Relaxed structures from a DFT study of Re on Zn's site in ZnO (P63mc)

They can include metastable forms and reference structures, such as a clean host or a free molecule. Learned potentials proposed many of the starting structures, and made any amorphous part.

A periodic cell (O70ReZn69, charge +3, atomic moments summing to 1.9 μB), relaxed in r2SCAN:
140
Lattice="9.7064 5.604 -5.2116 3.2355 11.208 5.2116 11.3242 -2.802 5.2116" pbc="T T T"
O 9.709 7.472 -3.545
O 8.101 4.674 -3.235
O 11.315 4.674 -3.232
Zn 6.468 3.738 -2.603
Zn 9.706 3.733 -2.576
Zn 8.087 6.536 -2.648
Zn 11.337 6.536 -2.643
O 16.169 3.728 -0.656
O 8.114 6.552 -0.696
O 11.307 6.556 -0.691
O 9.716 9.315 -0.691
O 6.467 3.739 -0.638
O 9.702 3.753 -0.618
O 12.929 3.75 -0.632
O 14.556 6.538 -0.633
O 12.956 9.346 -0.588
O 11.326 12.136 -0.633
O 1.612 0.939 -0.529
O 19.422 3.739 -0.534
Zn 6.485 1.878 -0.01
Zn 9.677 1.895 -0.019
Zn 12.974 1.895 -0.021
Zn 4.871 4.678 0.002
Zn 8.077 4.696 -0.02
Zn 11.316 4.701 -0.013
Zn 14.544 4.678 -0.013
Zn 17.647 4.731 0.05
Zn 6.487 7.445 -0.022
Zn 9.71 7.473 0.005
Zn 12.928 7.463 -0.016
Zn 16.15 7.488 -0.008
Zn 8.112 10.25 -0.014
Zn 11.312 10.263 -0.015
Zn 14.57 10.279 0.047
Zn 12.944 13.043 -0.007
Zn 3.387 1.926 0.06
O 4.841 -0.92 1.961
O 3.231 1.883 1.989
O 6.456 1.88 1.965
O 9.69 1.869 1.975
O 12.964 1.874 1.972
O 16.191 1.875 1.954
O 1.629 4.655 1.989
O 4.84 4.661 1.971
O 8.075 4.675 1.954
O 11.326 4.669 1.959
O 14.579 4.669 1.96
O 17.805 4.676 1.978
O 6.468 7.456 1.953
O 9.702 7.469 1.964
O 12.933 7.454 1.965
O 16.188 7.459 1.971
O 19.412 7.459 1.981
O 8.089 10.275 1.959
O 11.305 10.276 1.966
O 17.815 10.269 1.963
O 9.716 13.093 1.959
O 12.937 13.091 1.971
O 16.184 13.094 1.963
O 14.565 10.278 2.062
Zn 11.329 1.037 2.474
Zn 4.859 0.934 2.611
Zn 8.059 0.951 2.585
Zn 14.59 0.95 2.592
Zn 6.466 3.749 2.605
Zn 16.177 3.731 2.608
Zn 9.695 3.766 2.569
Zn 12.955 3.768 2.578
Zn 4.863 6.524 2.604
Zn 8.084 6.535 2.596
Zn 11.311 6.532 2.6
Zn 14.557 6.534 2.588
Zn 17.791 6.537 2.635
Zn 21.036 6.546 2.568
Zn 6.492 9.313 2.567
Zn 9.696 9.331 2.6
Zn 12.897 9.313 2.554
Zn 16.227 9.316 2.575
Zn 19.424 9.342 2.614
Zn 8.124 12.136 2.577
Zn 11.32 12.142 2.589
Zn 17.798 12.142 2.578
Zn 14.564 12.196 2.576
Zn 16.188 14.949 2.614
Zn 3.252 3.744 2.662
O 6.477 9.341 4.55
O 8.093 0.931 4.568
O 14.548 0.926 4.571
O 6.468 3.744 4.59
O 9.712 3.74 4.551
O 12.94 3.747 4.559
O 16.178 3.729 4.574
O 4.86 6.53 4.59
O 8.093 6.54 4.568
O 11.316 6.532 4.574
O 14.563 6.536 4.569
O 17.808 6.523 4.594
O 3.236 9.344 4.567
O 9.698 9.335 4.574
O 12.919 9.327 4.599
O 16.198 9.327 4.612
O 19.421 9.321 4.58
O 8.097 12.134 4.558
O 11.325 12.146 4.569
O 17.792 12.139 4.561
O 21.021 12.135 4.555
O 14.559 12.165 4.614
O 11.327 0.932 4.681
Zn 14.556 10.27 4.791
Re 11.323 -0.926 4.874
Zn 8.088 4.685 5.191
Zn 11.32 4.674 5.201
Zn 14.576 4.677 5.202
Zn 12.937 7.431 5.18
Zn 16.187 7.431 5.191
Zn 6.484 7.463 5.191
Zn 9.702 7.469 5.199
Zn 8.09 10.267 5.2
Zn 11.287 10.29 5.18
Zn 17.835 10.287 5.19
Zn 21.033 10.253 5.199
Zn 19.404 13.068 5.19
Zn 9.582 1.963 5.261
Zn 13.069 1.971 5.272
Zn 4.873 10.118 5.261
Zn 22.627 12.915 5.26
O 14.564 4.649 7.177
O 11.331 4.65 7.174
O 9.711 7.474 7.178
O 12.95 7.456 7.179
O 16.171 7.456 7.185
O 11.314 10.289 7.179
O 17.812 10.289 7.183
Zn 12.862 9.294 7.676
Zn 16.27 9.291 7.683
Zn 12.947 3.738 7.822
Zn 11.309 6.515 7.787
Zn 14.56 6.503 7.795
Zn 9.68 9.336 7.788
O 14.565 10.275 7.965

A periodic cell (O70ReZn69, charge +1), relaxed in r2SCAN:
140
Lattice="9.7064 5.604 -5.2116 3.2355 11.208 5.2116 11.3242 -2.802 5.2116" pbc="T T T"
O 9.72 7.406 -3.496
O 8.088 4.658 -3.224
O 11.328 4.652 -3.202
Zn 8.099 6.535 -2.653
Zn 6.465 3.73 -2.591
Zn 9.704 3.731 -2.58
Zn 11.329 6.532 -2.634
O 8.099 6.554 -0.678
O 11.317 6.557 -0.661
O 9.713 9.313 -0.686
O 1.68 0.901 -0.555
O 6.461 3.739 -0.62
O 16.167 3.741 -0.629
O 9.698 3.761 -0.613
O 12.939 3.753 -0.615
O 19.365 3.751 -0.584
O 14.558 6.551 -0.597
O 12.95 9.353 -0.597
O 11.329 12.131 -0.617
Zn 6.481 1.874 0.009
Zn 9.68 1.896 -0.022
Zn 12.974 1.889 -0.018
Zn 4.855 4.676 0.01
Zn 8.073 4.693 -0.006
Zn 11.32 4.694 -0.002
Zn 14.549 4.683 0.017
Zn 6.479 7.464 -0.005
Zn 9.706 7.467 0.012
Zn 12.928 7.482 0.016
Zn 16.159 7.501 0.027
Zn 8.111 10.255 -0.006
Zn 11.313 10.256 0.008
Zn 14.563 10.286 0.043
Zn 12.946 13.056 0.027
Zn 3.339 1.899 0.069
Zn 17.703 4.714 0.063
O 4.845 -0.923 1.982
O 3.246 1.878 2.017
O 6.455 1.884 1.986
O 9.656 1.92 1.965
O 12.986 1.907 1.968
O 16.186 1.874 1.981
O 1.609 4.64 1.978
O 4.837 4.676 1.983
O 8.061 4.695 1.97
O 11.322 4.689 1.977
O 14.572 4.69 1.991
O 17.791 4.681 2.013
O 19.43 7.445 1.984
O 6.46 7.467 1.972
O 9.699 7.475 1.979
O 12.942 7.492 1.997
O 16.188 7.496 2.005
O 8.093 10.269 1.972
O 11.327 10.267 1.986
O 14.563 10.283 2.022
O 17.799 10.256 2.001
O 9.712 13.08 1.972
O 12.953 13.072 2.004
O 16.181 13.066 2.005
Zn 11.318 1.075 2.45
Zn 4.864 0.933 2.644
Zn 14.575 0.941 2.605
Zn 8.067 0.958 2.616
Zn 16.169 3.734 2.628
Zn 6.456 3.751 2.619
Zn 9.682 3.792 2.597
Zn 12.947 3.774 2.602
Zn 4.846 6.538 2.618
Zn 17.791 6.55 2.638
Zn 21.038 6.463 2.554
Zn 8.077 6.55 2.615
Zn 11.325 6.555 2.611
Zn 14.565 6.558 2.61
Zn 6.485 9.323 2.602
Zn 9.711 9.341 2.612
Zn 19.421 9.324 2.622
Zn 12.945 9.354 2.65
Zn 8.113 12.133 2.603
Zn 11.323 12.138 2.601
Zn 17.808 12.128 2.613
Zn 16.192 14.934 2.625
Zn 3.246 3.744 2.651
Zn 16.173 9.356 2.662
Zn 14.565 12.143 2.658
O 11.291 1.014 4.512
O 8.081 0.946 4.596
O 14.543 0.925 4.587
O 12.935 3.747 4.582
O 16.171 3.735 4.598
O 6.468 3.753 4.597
O 9.699 3.767 4.579
O 4.857 6.543 4.597
O 8.092 6.547 4.591
O 14.562 6.542 4.593
O 17.796 6.542 4.607
O 11.328 6.551 4.59
O 3.234 9.345 4.605
O 6.483 9.33 4.583
O 9.711 9.345 4.589
O 19.417 9.328 4.594
O 12.965 9.361 4.649
O 8.101 12.138 4.58
O 11.319 12.145 4.58
O 17.809 12.136 4.591
O 21.028 12.143 4.573
O 16.162 9.353 4.66
O 14.562 12.139 4.661
Re 11.357 -0.876 4.842
Zn 13.006 1.93 5.246
Zn 8.072 4.694 5.233
Zn 11.322 4.69 5.214
Zn 14.564 4.681 5.219
Zn 6.477 7.458 5.236
Zn 9.706 7.479 5.212
Zn 12.947 7.471 5.213
Zn 16.177 7.462 5.229
Zn 8.094 10.272 5.217
Zn 11.318 10.287 5.216
Zn 17.814 10.275 5.223
Zn 21.035 10.266 5.208
Zn 22.631 13.009 5.248
Zn 19.417 13.083 5.217
Zn 9.613 1.956 5.253
Zn 4.876 10.168 5.275
Zn 14.564 10.285 5.314
O 11.325 4.648 7.191
O 14.544 4.656 7.198
O 9.708 7.473 7.192
O 12.943 7.458 7.204
O 16.172 7.454 7.218
O 11.306 10.297 7.203
O 17.809 10.276 7.211
O 14.56 10.306 7.443
Zn 12.936 3.712 7.834
Zn 11.313 6.517 7.803
Zn 14.553 6.513 7.836
Zn 9.688 9.341 7.812
Zn 12.866 9.306 7.785
Zn 16.243 9.299 7.79

A periodic cell (O70ReZn69, charge +2, atomic moments summing to 1.1 μB), relaxed in r2SCAN:
140
Lattice="9.7064 5.604 -5.2116 3.2355 11.208 5.2116 11.3242 -2.802 5.2116" pbc="T T T"
O 9.711 7.453 -3.486
O 8.093 4.669 -3.221
O 11.323 4.666 -3.217
Zn 6.465 3.736 -2.59
Zn 9.709 3.738 -2.576
Zn 8.1 6.541 -2.636
Zn 11.316 6.54 -2.636
O 8.105 6.549 -0.671
O 11.314 6.553 -0.668
O 9.712 9.317 -0.68
O 6.469 3.74 -0.622
O 12.933 3.749 -0.621
O 16.158 3.732 -0.645
O 9.702 3.752 -0.612
O 14.564 6.545 -0.609
O 12.952 9.352 -0.583
O 11.326 12.141 -0.627
O 1.653 0.948 -0.53
O 19.348 3.717 -0.547
Zn 6.483 1.878 0.005
Zn 9.679 1.891 -0.009
Zn 12.974 1.891 -0.005
Zn 4.864 4.676 0.009
Zn 8.081 4.689 0
Zn 11.319 4.694 -0.002
Zn 14.541 4.683 0.006
Zn 6.481 7.457 -0.003
Zn 9.71 7.472 0.01
Zn 12.932 7.47 -0.006
Zn 16.163 7.496 0.014
Zn 8.108 10.254 -0.007
Zn 11.308 10.269 -0.011
Zn 12.944 13.055 0.001
Zn 3.362 1.915 0.082
Zn 17.647 4.734 0.062
Zn 14.566 10.282 0.05
O 4.844 -0.92 1.973
O 3.24 1.88 2.021
O 6.462 1.878 1.981
O 9.688 1.878 1.973
O 12.97 1.881 1.976
O 16.187 1.872 1.97
O 1.625 4.654 1.997
O 4.843 4.667 1.982
O 8.073 4.674 1.975
O 11.326 4.673 1.974
O 14.572 4.672 1.98
O 17.797 4.673 2
O 6.464 7.463 1.972
O 9.7 7.471 1.974
O 12.938 7.466 1.979
O 16.188 7.47 1.991
O 19.419 7.454 1.994
O 8.091 10.277 1.968
O 11.311 10.277 1.973
O 17.815 10.265 1.978
O 9.71 13.088 1.971
O 12.939 13.088 1.98
O 16.189 13.086 1.976
O 14.564 10.28 2.055
Zn 11.33 1.039 2.513
Zn 4.864 0.934 2.632
Zn 14.581 0.946 2.61
Zn 8.073 0.953 2.605
Zn 6.46 3.744 2.619
Zn 16.172 3.728 2.624
Zn 9.697 3.759 2.585
Zn 12.949 3.759 2.6
Zn 4.854 6.527 2.615
Zn 8.081 6.537 2.603
Zn 11.315 6.538 2.603
Zn 14.56 6.539 2.6
Zn 17.796 6.537 2.638
Zn 21.039 6.507 2.564
Zn 6.488 9.325 2.581
Zn 9.7 9.335 2.603
Zn 12.909 9.327 2.578
Zn 16.214 9.33 2.595
Zn 19.426 9.329 2.621
Zn 8.112 12.137 2.601
Zn 11.32 12.146 2.596
Zn 17.8 12.135 2.597
Zn 14.565 12.187 2.589
Zn 16.188 14.947 2.622
Zn 3.25 3.745 2.661
O 8.096 0.941 4.586
O 11.335 0.943 4.629
O 14.555 0.925 4.586
O 6.467 3.748 4.602
O 9.708 3.737 4.567
O 12.94 3.737 4.58
O 16.177 3.732 4.592
O 4.857 6.535 4.598
O 8.091 6.538 4.578
O 11.315 6.532 4.579
O 14.562 6.535 4.581
O 17.799 6.532 4.604
O 6.478 9.339 4.563
O 9.697 9.336 4.578
O 12.927 9.334 4.614
O 16.192 9.335 4.624
O 19.417 9.324 4.59
O 3.241 9.353 4.585
O 8.1 12.138 4.578
O 11.322 12.147 4.574
O 17.797 12.138 4.575
O 21.015 12.132 4.563
O 14.562 12.168 4.616
Re 11.278 -0.977 4.858
Zn 14.559 10.283 4.878
Zn 8.087 4.681 5.207
Zn 11.32 4.67 5.207
Zn 14.57 4.673 5.215
Zn 12.936 7.437 5.188
Zn 16.177 7.445 5.212
Zn 6.481 7.463 5.205
Zn 9.701 7.47 5.204
Zn 8.088 10.271 5.21
Zn 11.289 10.291 5.19
Zn 17.827 10.286 5.213
Zn 21.031 10.255 5.209
Zn 19.408 13.077 5.208
Zn 9.631 1.937 5.266
Zn 13.031 1.93 5.267
Zn 4.88 10.161 5.268
Zn 22.624 12.927 5.267
O 11.328 4.652 7.182
O 14.56 4.66 7.192
O 9.708 7.473 7.182
O 12.945 7.452 7.183
O 16.172 7.465 7.2
O 11.307 10.293 7.183
O 17.811 10.287 7.197
Zn 12.86 9.295 7.69
Zn 16.261 9.303 7.736
Zn 12.944 3.732 7.824
Zn 11.309 6.516 7.794
Zn 14.561 6.517 7.815
Zn 9.684 9.338 7.796
O 14.552 10.272 7.91

A periodic cell (O70ReZn69, charge +4, atomic moments summing to 1 μB), relaxed in r2SCAN:
140
Lattice="9.7064 5.604 -5.2116 3.2355 11.208 5.2116 11.3242 -2.802 5.2116" pbc="T T T"
O 9.719 7.477 -3.595
O 8.099 4.673 -3.236
O 11.311 4.678 -3.236
Zn 6.457 3.726 -2.588
Zn 9.709 3.731 -2.565
Zn 8 6.485 -2.578
Zn 11.38 6.507 -2.598
O 16.148 3.724 -0.659
O 8.106 6.547 -0.659
O 11.305 6.553 -0.665
O 9.711 9.314 -0.667
O 6.472 3.741 -0.63
O 12.92 3.746 -0.632
O 9.699 3.753 -0.611
O 14.547 6.539 -0.616
O 12.947 9.343 -0.564
O 11.32 12.13 -0.619
O 1.579 0.997 -0.495
O 19.426 3.755 -0.437
Zn 6.48 1.879 -0.001
Zn 9.67 1.894 -0.014
Zn 12.971 1.894 -0.02
Zn 4.881 4.686 0.012
Zn 8.079 4.678 0.018
Zn 11.316 4.689 0.004
Zn 14.524 4.675 -0.005
Zn 6.473 7.458 0.017
Zn 9.707 7.472 0.025
Zn 12.927 7.465 0.027
Zn 16.138 7.495 0.008
Zn 8.102 10.256 0.003
Zn 11.311 10.263 0.025
Zn 12.941 13.03 0.006
Zn 3.415 1.96 0.085
Zn 17.558 4.77 0.071
Zn 14.56 10.273 0.077
O 4.836 -0.914 1.969
O 3.224 1.888 2.004
O 6.448 1.886 1.974
O 9.691 1.857 1.984
O 12.957 1.86 1.979
O 16.198 1.879 1.954
O 1.628 4.646 2.002
O 4.838 4.66 1.979
O 8.071 4.666 1.983
O 11.324 4.66 1.972
O 14.571 4.662 1.966
O 17.802 4.677 1.982
O 6.46 7.457 1.981
O 9.696 7.466 1.98
O 12.929 7.451 2
O 16.187 7.453 1.981
O 19.413 7.45 1.978
O 8.081 10.28 1.97
O 11.3 10.274 1.998
O 17.811 10.266 1.973
O 9.706 13.09 1.964
O 12.931 13.095 1.979
O 16.181 13.09 1.974
O 14.552 10.269 2.099
Zn 11.326 1.013 2.44
Zn 4.862 0.936 2.629
Zn 8.049 0.962 2.589
Zn 14.597 0.956 2.589
Zn 16.16 3.727 2.625
Zn 6.455 3.751 2.632
Zn 9.696 3.756 2.58
Zn 12.948 3.757 2.593
Zn 4.86 6.515 2.632
Zn 8.08 6.532 2.608
Zn 11.3 6.521 2.61
Zn 14.559 6.526 2.597
Zn 17.79 6.542 2.648
Zn 21.032 6.592 2.611
Zn 6.487 9.318 2.578
Zn 9.681 9.327 2.609
Zn 12.881 9.305 2.595
Zn 16.225 9.311 2.58
Zn 19.42 9.344 2.615
Zn 8.111 12.137 2.592
Zn 11.315 12.148 2.597
Zn 17.796 12.138 2.586
Zn 14.559 12.198 2.579
Zn 16.191 14.943 2.616
Zn 3.259 3.75 2.687
O 21.003 12.123 4.55
O 8.088 0.937 4.572
O 14.56 0.936 4.568
O 6.461 3.747 4.614
O 9.711 3.732 4.56
O 12.937 3.735 4.57
O 16.182 3.733 4.583
O 4.859 6.524 4.613
O 8.091 6.536 4.58
O 11.309 6.524 4.584
O 14.565 6.525 4.576
O 17.806 6.521 4.603
O 3.235 9.341 4.57
O 6.474 9.34 4.559
O 9.688 9.333 4.584
O 16.201 9.319 4.622
O 19.413 9.315 4.58
O 8.088 12.138 4.569
O 17.787 12.137 4.568
O 11.317 12.152 4.576
O 14.554 12.171 4.62
O 11.352 0.86 4.702
O 12.915 9.323 4.653
Zn 14.562 10.275 4.732
Re 11.273 -0.977 4.922
Zn 8.086 4.686 5.203
Zn 11.319 4.667 5.207
Zn 14.573 4.67 5.211
Zn 12.934 7.408 5.173
Zn 16.181 7.425 5.197
Zn 6.487 7.456 5.205
Zn 9.699 7.467 5.204
Zn 21.02 10.24 5.204
Zn 8.085 10.27 5.207
Zn 11.266 10.299 5.175
Zn 17.834 10.287 5.19
Zn 19.397 13.068 5.191
Zn 9.569 1.966 5.267
Zn 13.099 1.971 5.293
Zn 4.872 10.093 5.265
Zn 22.611 12.825 5.276
O 11.332 4.642 7.18
O 14.564 4.638 7.186
O 12.954 7.446 7.185
O 9.708 7.473 7.183
O 16.16 7.461 7.197
O 11.31 10.299 7.187
O 17.795 10.291 7.192
Zn 12.874 9.3 7.51
Zn 16.247 9.299 7.641
Zn 12.948 3.737 7.837
Zn 11.301 6.508 7.782
Zn 14.563 6.486 7.798
Zn 9.673 9.334 7.785
O 14.534 10.254 8.019

A periodic cell (O36ReZn35, charge +4, net moment 1 μB), relaxed in HSE06:
72
Lattice="9.7064 0 0 4.8532 8.406 0 0 0 10.4233" pbc="T T T"
Zn 9.716 7.477 0.006
Zn 3.368 1.951 0.063
Zn 6.287 1.968 0.077
Zn 11.455 4.738 0.059
Zn 7.981 4.762 0.05
Zn 6.501 7.322 0.052
Zn 12.933 7.26 0.075
O 9.745 1.889 1.611
O 4.862 4.673 1.932
O 3.254 1.887 1.988
O 6.469 1.885 1.996
O 8.084 4.677 1.973
O 11.35 4.673 1.985
O 6.477 7.461 1.974
O 9.717 7.476 1.966
O 12.957 7.459 1.992
Zn 7.947 0.85 2.625
Zn 1.734 0.872 2.578
Zn 4.849 0.912 2.641
Zn 3.274 3.757 2.64
Zn 6.453 3.767 2.636
Zn 9.713 3.86 2.575
Zn 4.872 6.505 2.634
Zn 11.304 6.541 2.639
Zn 8.117 6.55 2.635
O 1.626 0.932 4.553
O 4.857 0.931 4.593
O 8.095 0.935 4.588
O 3.248 3.742 4.593
O 6.479 3.748 4.587
O 9.712 3.74 4.55
O 4.868 6.536 4.585
O 8.105 6.545 4.589
O 11.325 6.54 4.592
Zn 9.721 1.874 4.806
Zn 3.267 1.89 5.192
Zn 6.433 1.903 5.187
Zn 4.862 4.674 5.222
Zn 8.073 4.691 5.193
Zn 11.358 4.683 5.193
Zn 6.483 7.441 5.191
Zn 12.954 7.418 5.186
Zn 9.716 7.476 5.222
O 3.224 1.873 7.185
O 6.479 1.881 7.183
O 4.858 4.67 7.196
O 8.096 4.658 7.185
O 11.325 4.652 7.185
O 6.468 7.476 7.184
O 9.716 7.476 7.194
O 12.959 7.466 7.182
Zn 8.034 0.898 7.551
Zn 1.685 0.894 7.667
Zn 9.709 3.808 7.682
Zn 4.852 0.926 7.781
Zn 3.252 3.743 7.788
Zn 6.464 3.75 7.789
Zn 4.864 6.521 7.789
Zn 8.106 6.543 7.772
Zn 11.318 6.536 7.779
O 9.687 1.847 8.067
O 4.846 0.931 9.772
O 3.239 3.738 9.774
O 6.502 3.735 9.776
O 8.111 6.546 9.76
O 11.317 6.529 9.77
O 4.868 6.568 9.776
O 1.554 1.013 9.948
O 9.738 3.633 9.937
O 8.138 0.969 10.028
Re 9.659 1.829 10.164
Zn 4.868 4.679 10.393

A periodic cell (O36ReZn35, charge +3, net moment 2 μB), relaxed in HSE06:
72
Lattice="9.7064 0 0 4.8532 8.406 0 0 0 10.4233" pbc="T T T"
Zn 9.714 7.475 0.007
Zn 3.369 1.933 0.063
Zn 6.355 1.93 0.062
Zn 7.981 4.752 0.062
Zn 11.448 4.75 0.063
Zn 6.49 7.333 0.062
Zn 12.939 7.336 0.061
O 9.709 1.867 1.687
O 4.857 4.67 1.942
O 3.249 1.877 1.992
O 6.465 1.877 1.992
O 8.08 4.675 1.99
O 11.341 4.673 1.992
O 6.473 7.458 1.99
O 9.71 7.472 1.968
O 12.948 7.458 1.991
Zn 1.662 0.908 2.547
Zn 9.709 3.783 2.548
Zn 4.856 0.912 2.639
Zn 8.048 0.908 2.551
Zn 3.263 3.749 2.634
Zn 6.451 3.749 2.632
Zn 4.857 6.51 2.632
Zn 8.111 6.548 2.641
Zn 11.309 6.547 2.639
O 1.62 0.937 4.55
O 4.861 0.93 4.597
O 8.1 0.938 4.552
O 3.246 3.74 4.592
O 6.475 3.742 4.591
O 9.713 3.733 4.551
O 4.862 6.536 4.591
O 8.102 6.543 4.599
O 11.326 6.544 4.597
Zn 9.713 1.87 4.844
Zn 3.261 1.882 5.182
Zn 6.46 1.884 5.181
Zn 4.861 4.673 5.219
Zn 8.077 4.683 5.185
Zn 11.351 4.683 5.182
Zn 6.478 7.452 5.184
Zn 9.715 7.475 5.221
Zn 12.951 7.451 5.181
O 3.231 1.871 7.177
O 6.48 1.872 7.177
O 4.857 4.669 7.197
O 8.092 4.66 7.181
O 11.328 4.66 7.178
O 6.467 7.474 7.181
O 9.711 7.471 7.198
O 12.953 7.473 7.177
Zn 1.699 0.888 7.711
Zn 8.012 0.887 7.704
Zn 9.71 3.824 7.712
Zn 4.856 0.928 7.784
Zn 3.248 3.74 7.794
Zn 6.464 3.74 7.795
Zn 4.856 6.524 7.794
Zn 8.097 6.539 7.783
Zn 11.323 6.538 7.784
O 9.708 1.864 8.021
O 4.86 0.931 9.774
O 3.23 3.731 9.78
O 6.493 3.731 9.781
O 8.103 6.544 9.771
O 11.326 6.542 9.774
O 4.861 6.557 9.781
O 8.114 0.947 9.926
O 1.604 0.954 9.93
O 9.718 3.708 9.928
Re 9.708 1.871 10.108
Zn 4.861 4.673 10.401

A periodic cell (O36ReZn35, charge +2, net moment 1 μB), relaxed in HSE06:
72
Lattice="9.7064 0 0 4.8532 8.406 0 0 0 10.4233" pbc="T T T"
Zn 8.039 4.72 0.032
Zn 11.394 4.71 0.041
Zn 12.925 7.349 0.05
Zn 6.495 7.392 0.036
Zn 3.322 1.925 0.051
Zn 6.354 1.93 0.057
O 9.706 1.856 1.766
O 4.856 4.673 1.942
O 3.246 1.876 1.995
O 6.459 1.875 1.996
O 8.082 4.672 1.978
O 11.334 4.669 1.986
O 6.475 7.457 1.979
O 9.708 7.471 1.957
O 12.94 7.455 1.989
Zn 1.626 0.923 2.524
Zn 8.074 0.922 2.536
Zn 9.704 3.734 2.517
Zn 4.849 0.912 2.626
Zn 3.256 3.749 2.618
Zn 6.456 3.751 2.615
Zn 4.858 6.519 2.614
Zn 8.106 6.541 2.618
Zn 11.303 6.538 2.622
O 1.619 0.935 4.548
O 9.709 3.732 4.541
O 4.855 0.928 4.588
O 8.093 0.936 4.556
O 3.245 3.743 4.582
O 6.472 3.744 4.579
O 4.86 6.537 4.579
O 8.1 6.542 4.582
O 11.319 6.541 4.584
Zn 9.712 1.869 4.875
Zn 3.252 1.881 5.178
Zn 6.455 1.884 5.174
Zn 4.859 4.675 5.216
Zn 8.083 4.679 5.179
Zn 11.34 4.676 5.177
Zn 12.945 7.45 5.174
Zn 6.478 7.457 5.181
Zn 9.71 7.474 5.216
O 3.234 1.876 7.165
O 6.465 1.877 7.164
O 4.855 4.674 7.193
O 8.088 4.668 7.165
O 11.328 4.665 7.162
O 6.47 7.472 7.169
O 9.708 7.475 7.191
O 12.943 7.464 7.165
Zn 1.697 0.892 7.75
Zn 8.007 0.888 7.703
Zn 4.848 0.935 7.786
Zn 3.24 3.742 7.793
Zn 6.469 3.743 7.792
Zn 9.708 3.823 7.762
Zn 4.856 6.537 7.792
Zn 8.092 6.537 7.782
Zn 11.319 6.532 7.784
O 9.695 1.854 7.919
O 4.846 0.938 9.773
O 3.238 3.743 9.779
O 6.49 3.739 9.778
O 8.098 6.54 9.767
O 11.317 6.53 9.77
O 4.86 6.569 9.778
O 8.034 0.919 9.881
O 1.64 0.96 9.872
O 9.725 3.729 9.853
Re 9.653 1.814 10.059
Zn 4.865 4.686 10.396
Zn 9.709 7.477 10.414

A periodic cell (O36ReZn35, charge +1), relaxed in HSE06:
72
Lattice="9.7064 0 0 4.8532 8.406 0 0 0 10.4233" pbc="T T T"
Zn 8.051 4.713 0.029
Zn 11.367 4.71 0.029
Zn 6.488 7.418 0.043
Zn 12.929 7.417 0.043
Zn 3.3 1.903 0.058
Zn 6.409 1.903 0.057
O 9.706 1.811 1.751
O 4.851 4.66 1.95
O 3.239 1.857 2.011
O 6.468 1.857 2.01
O 8.1 4.643 1.981
O 11.311 4.643 1.981
O 6.474 7.447 1.996
O 12.937 7.45 1.996
O 9.705 7.46 1.961
Zn 1.595 0.926 2.572
Zn 4.853 0.905 2.631
Zn 8.111 0.928 2.575
Zn 3.245 3.732 2.611
Zn 6.457 3.734 2.61
Zn 9.705 3.653 2.558
Zn 4.852 6.513 2.617
Zn 8.104 6.521 2.611
Zn 11.306 6.522 2.61
O 1.591 0.948 4.574
O 4.857 0.926 4.598
O 8.121 0.949 4.576
O 3.248 3.736 4.578
O 6.465 3.737 4.578
O 9.709 3.695 4.564
O 4.857 6.532 4.587
O 8.097 6.543 4.579
O 11.322 6.543 4.577
Zn 3.236 1.868 5.183
Zn 6.477 1.869 5.183
Zn 4.856 4.67 5.225
Zn 8.087 4.669 5.159
Zn 11.333 4.67 5.157
Zn 6.474 7.472 5.183
Zn 9.711 7.469 5.222
Zn 12.946 7.472 5.182
Zn 9.711 1.863 5.27
O 8.059 4.694 7.145
O 11.348 4.694 7.143
O 3.235 1.878 7.172
O 6.463 1.879 7.172
O 4.85 4.678 7.203
O 6.464 7.476 7.173
O 9.704 7.479 7.201
O 12.943 7.473 7.171
O 9.703 1.894 7.386
Zn 9.703 3.85 7.694
Zn 1.671 0.906 7.781
Zn 4.849 0.946 7.802
Zn 8.027 0.905 7.774
Zn 3.231 3.74 7.802
Zn 6.468 3.74 7.802
Zn 4.851 6.546 7.805
Zn 8.08 6.548 7.795
Zn 11.327 6.547 7.795
O 9.709 3.811 9.715
O 1.696 0.916 9.823
O 4.855 0.946 9.788
O 8.013 0.913 9.816
O 3.229 3.739 9.789
O 6.485 3.74 9.789
O 8.094 6.543 9.78
O 11.324 6.541 9.781
O 4.855 6.566 9.793
Re 9.709 1.889 10.045
Zn 4.856 4.683 10.399
Zn 9.708 7.483 10.413

A periodic cell (O36ReZn35, charge +1, net moment 2 μB), relaxed in HSE06:
72
Lattice="9.7064 0 0 4.8532 8.406 0 0 0 10.4233" pbc="T T T"
Zn 8.047 4.717 0.043
Zn 6.5 7.39 0.046
Zn 9.713 7.477 0.003
Zn 3.331 1.928 0.063
Zn 6.359 1.934 0.068
Zn 11.392 4.71 0.05
Zn 12.928 7.355 0.059
O 9.712 1.857 1.761
O 3.25 1.877 2.005
O 6.468 1.875 2.006
O 4.862 4.675 1.952
O 8.09 4.672 1.988
O 11.338 4.669 1.996
O 6.482 7.46 1.989
O 9.714 7.473 1.968
O 12.945 7.459 1.998
Zn 1.624 0.929 2.543
Zn 9.711 3.724 2.534
Zn 4.856 0.914 2.636
Zn 8.09 0.928 2.553
Zn 3.26 3.75 2.626
Zn 6.463 3.752 2.624
Zn 4.863 6.523 2.622
Zn 8.112 6.541 2.628
Zn 11.31 6.539 2.631
O 1.621 0.936 4.559
O 4.859 0.928 4.598
O 8.098 0.937 4.568
O 3.25 3.744 4.59
O 6.474 3.745 4.588
O 9.713 3.727 4.554
O 4.863 6.537 4.587
O 8.103 6.541 4.592
O 11.323 6.54 4.594
Zn 9.716 1.868 4.951
Zn 3.254 1.882 5.185
Zn 6.462 1.884 5.182
Zn 4.862 4.676 5.225
Zn 8.089 4.677 5.188
Zn 11.341 4.674 5.186
Zn 6.481 7.458 5.188
Zn 9.714 7.474 5.225
Zn 12.949 7.452 5.183
O 3.245 1.881 7.173
O 6.467 1.882 7.173
O 4.861 4.677 7.202
O 8.092 4.671 7.175
O 11.335 4.668 7.171
O 6.478 7.469 7.177
O 9.714 7.478 7.201
O 12.947 7.463 7.174
Zn 1.704 0.893 7.742
Zn 8.012 0.891 7.705
Zn 4.854 0.937 7.796
Zn 3.246 3.745 7.804
Zn 6.474 3.746 7.803
Zn 9.713 3.823 7.766
Zn 4.861 6.54 7.801
Zn 8.099 6.538 7.793
Zn 11.324 6.533 7.795
O 9.704 1.853 7.917
O 4.852 0.938 9.784
O 3.24 3.746 9.788
O 6.492 3.743 9.787
O 8.104 6.54 9.777
O 11.32 6.532 9.781
O 4.864 6.573 9.787
O 8.03 0.922 9.878
O 1.657 0.958 9.87
O 9.728 3.724 9.856
Re 9.665 1.799 10.065
Zn 4.866 4.689 10.406
